Relaxed structures: NaF3

Films of NaF3 with (11-20) faces were cut to different thicknesses. Each has the bulk's composition, and bare surfaces. The in-plane lattice was held at the bulk's, and all atoms relaxed.

NaF3 (R-3m), relaxed in HSE06 (VASP):
{"group": "R-3m", "cell": {"a": 3.665, "c": 15.941}, "sites": [["F", "3b", 0, 0, 0.5], ["F", "6c", 0, 0, 0.3949], ["Na", "3a", 0, 0, 0]]}

NaF3 (R-3m), relaxed in vdW-DF2 (SIESTA):
{"group": "R-3m", "cell": {"a": 3.721, "c": 16.223}, "sites": [["F", "3b", 0, 0, 0.5], ["F", "6c", 0, 0, 0.3912], ["Na", "3a", 0, 0, 0]]}

The (11-20) surface of NaF3 (R-3m), 3.7 Å film, relaxed in HSE06 (VASP):
8
Lattice="5.7215 0.0585 0 -2.4026 5.8683 0 0 0 14.8509" pbc="T T F"
F 2.861 0.029 6.398
F 4.301 0.881 6.389
F -0.982 5.046 6.389
Na -1.201 2.934 6.959
Na 0 0 7.892
F 0.219 2.111 8.462
F 1.659 2.963 8.453
F 3.1 3.815 8.462

The (11-20) surface of NaF3 (R-3m), 3.7 Å film, relaxed in PBEsol (VASP):
8
Lattice="5.6413 0.0002 0 -2.4295 5.9339 0 0 0 14.8509" pbc="T T F"
F 2.821 0 6.383
F 4.297 0.839 6.364
F -1.085 5.095 6.364
Na -1.215 2.967 6.921
Na 0 0 7.93
F 0.13 2.128 8.487
F 1.606 2.967 8.468
F 3.082 3.806 8.487

The (11-20) surface of NaF3 (R-3m), 3.7 Å film, relaxed in r2SCAN (VASP):
8
Lattice="5.6742 0.0707 0 -2.3694 5.7872 0 0 0 14.8509" pbc="T T F"
F 2.837 0.035 6.445
F 4.351 0.809 6.429
F -1.046 5.048 6.429
Na -1.185 2.894 6.805
Na 0 0 8.046
F 0.139 2.155 8.422
F 1.652 2.929 8.406
F 3.166 3.703 8.422

The (11-20) surface of NaF3 (R-3m), 3.7 Å film, relaxed in vdW-DF2 (SIESTA):
8
Lattice="5.8198 0.0624 0 -2.4408 5.9617 0 0 0 14.8509" pbc="T T F"
F 2.91 0.031 6.414
F 4.478 0.848 6.38
F -1.099 5.177 6.38
Na -1.22 2.981 6.825
Na 0 0 8.026
F 1.689 3.012 8.437
F 0.121 2.196 8.471
F 3.258 3.828 8.471

The (11-20) surface of NaF3 (R-3m), 5.6 Å film, relaxed in HSE06 (VASP):
12
Lattice="5.7215 0.0585 0 -2.4026 5.8683 0 0 0 16.7018" pbc="T T F"
F 2.861 0.029 6.544
F 4.366 0.776 6.544
F -1.047 5.15 6.544
Na -1.201 2.934 6.611
Na 0 0 8.351
F 0.122 2.318 8.351
F 1.659 2.963 8.351
F 3.197 3.609 8.351
Na -1.201 2.934 10.091
F 2.861 0.029 10.158
F 4.366 0.776 10.157
F -1.047 5.15 10.157

The (11-20) surface of NaF3 (R-3m), 5.6 Å film, relaxed in PBEsol (VASP):
12
Lattice="5.6413 0.0002 0 -2.4295 5.9339 0 0 0 16.7018" pbc="T T F"
F 2.821 0 6.522
F 4.353 0.744 6.521
F -1.141 5.19 6.521
Na -1.215 2.967 6.59
Na 0 0 8.351
F 0.047 2.304 8.351
F 1.606 2.967 8.351
F 3.165 3.63 8.351
Na -1.215 2.967 10.112
F 2.821 0 10.18
F 4.353 0.744 10.181
F -1.141 5.19 10.181

The (11-20) surface of NaF3 (R-3m), 5.6 Å film, relaxed in r2SCAN (VASP):
12
Lattice="5.6742 0.0707 0 -2.3694 5.7872 0 0 0 16.7018" pbc="T T F"
F 2.837 0.035 6.581
F 4.379 0.762 6.575
Na -1.185 2.894 6.613
F -1.074 5.096 6.575
Na 0 0 8.351
F 0.089 2.278 8.351
F 1.652 2.929 8.351
F 3.215 3.58 8.351
F 2.837 0.035 10.121
F 4.379 0.762 10.127
Na -1.185 2.894 10.089
F -1.074 5.096 10.127

The (11-20) surface of NaF3 (R-3m), 5.6 Å film, relaxed in vdW-DF2 (SIESTA):
12
Lattice="5.8198 0.0624 0 -2.4408 5.9617 0 0 0 16.7018" pbc="T T F"
F 2.91 0.031 6.534
F 4.516 0.784 6.512
F -1.137 5.24 6.512
Na -1.22 2.981 6.563
Na 0 0 8.351
F 0.066 2.328 8.351
F 1.689 3.012 8.351
F 3.313 3.696 8.351
Na -1.22 2.981 10.139
F 2.91 0.031 10.167
F 4.516 0.784 10.19
F -1.137 5.24 10.19

The (11-20) surface of NaF3 (R-3m), 7.4 Å film, relaxed in HSE06 (VASP):
16
Lattice="5.7215 0.0585 0 -2.4026 5.8683 0 0 0 18.5527" pbc="T T F"
F 2.861 0.029 6.511
F 4.354 0.796 6.506
F -1.035 5.131 6.506
Na -1.201 2.934 6.715
Na 0 0 8.222
F 0.119 2.315 8.442
F 1.659 2.963 8.434
F 3.2 3.612 8.442
F 2.861 0.029 10.119
F 4.401 0.678 10.111
F -1.082 5.249 10.111
Na -1.201 2.934 10.331
Na 0 0 11.838
F 0.166 2.197 12.046
F 1.659 2.963 12.042
F 3.153 3.73 12.046

The (11-20) surface of NaF3 (R-3m), 7.4 Å film, relaxed in PBEsol (VASP):
16
Lattice="5.6413 0.0002 0 -2.4295 5.9339 0 0 0 18.5527" pbc="T T F"
F 2.821 0 6.46
F 4.344 0.761 6.452
F -1.132 5.173 6.452
Na -1.215 2.967 6.681
Na 0 0 8.2
F 0.042 2.31 8.443
F 1.606 2.967 8.43
F 3.17 3.624 8.443
F 2.821 0 10.123
F 4.385 0.657 10.11
F -1.173 5.277 10.11
Na -1.215 2.967 10.353
Na 0 0 11.872
F 0.083 2.206 12.101
F 1.606 2.967 12.093
F 3.129 3.728 12.101

The (11-20) surface of NaF3 (R-3m), 7.4 Å film, relaxed in r2SCAN (VASP):
16
Lattice="5.6742 0.0707 0 -2.3694 5.7872 0 0 0 18.5527" pbc="T T F"
F 2.837 0.035 6.54
F 4.372 0.775 6.527
F -1.067 5.083 6.527
Na -1.185 2.894 6.705
Na 0 0 8.247
F 1.652 2.929 8.443
F 0.083 2.283 8.451
F 3.222 3.574 8.451
F 2.837 0.035 10.109
F 4.407 0.681 10.101
F -1.102 5.177 10.101
Na -1.185 2.894 10.306
Na 0 0 11.848
F 0.118 2.189 12.026
F 1.652 2.929 12.013
F 3.187 3.668 12.026

The (11-20) surface of NaF3 (R-3m), 7.4 Å film, relaxed in vdW-DF2 (SIESTA):
16
Lattice="5.8198 0.0624 0 -2.4408 5.9617 0 0 0 18.5527" pbc="T T F"
F 2.91 0.031 6.491
F 4.505 0.806 6.459
F -1.126 5.218 6.459
Na -1.22 2.981 6.672
Na 0 0 8.216
F 0.065 2.328 8.449
F 1.689 3.012 8.442
F 3.314 3.696 8.449
F 2.91 0.031 10.111
F 4.535 0.715 10.103
F -1.156 5.309 10.103
Na -1.22 2.981 10.336
Na 0 0 11.88
F 0.095 2.238 12.094
F 1.689 3.012 12.061
F 3.284 3.786 12.094
